Monoclinic Y4N2SeS from first principles

Y4N2SeS was modelled from Y2NSe (R-3m; itself made from YSe by substitution) by making a 1 + 1 superlattice of Se and S (10-10) planes (on the ordered crystal's own axes).

Method
The geometry is from LDA (Quantum ESPRESSO, 40 Ry cutoff) under symmetry constraints. Values from the machine-learned potential PET-OMat-S follow a separate relaxation.

Computing times, on virtual CPUs of a shared server
Method | k-points | One run
LDA (Quantum ESPRESSO) | 10×6×6 | 2.1 min on 8 CPUs
TPSS (VASP) | 10×6×6 | not given
PET-OMat-S | n/a | under 1 s on 1 CPU
One run is the wall time to compute the 8-atom cell from scratch, at fixed geometry with those k-points, plus any analysis of its bands, orbitals and charges, which differs between methods.

The density of states is a broadened average over interpolated bands, and can be 20% or more from the value at the Fermi level itself. The formation energy's elemental references include the S8 molecule.

Structure
data_Y4N2SeS
_symmetry_space_group_name_H-M 'P2/m'
_symmetry_Int_Tables_number 10
_cell_length_a 6.197
_cell_length_b 3.581
_cell_length_c 6.576
_cell_angle_alpha 90
_cell_angle_beta 108.33
_cell_angle_gamma 90
loop_
_atom_site_label
_atom_site_fract_x
_atom_site_fract_y
_atom_site_fract_z
N1 0 0 0
N2 0.5 0.5 0
S1 0.5 0 0.5
Se1 0 0.5 0.5
Y1 0.731 0 0.203
Y2 0.2391 0.5 0.2063

Properties
Property | Method and value
Formation energy (eV/atom) | LDA gives −2.087, PET-OMat-S gives −1.828
Volume per atom (Å³) | LDA gives 17.32, PET-OMat-S gives 18.38
Bulk modulus (GPa) | PET-OMat-S gives 110
Density of states within 0.4 eV of E_F (states/eV per atom) | LDA gives 0.29

It has no band gap in LDA, and the states at the Fermi level are mainly Y d.

Stability
At 0 K, PET-OMat-S finds no imaginary vibration in a supercell of 64 atoms.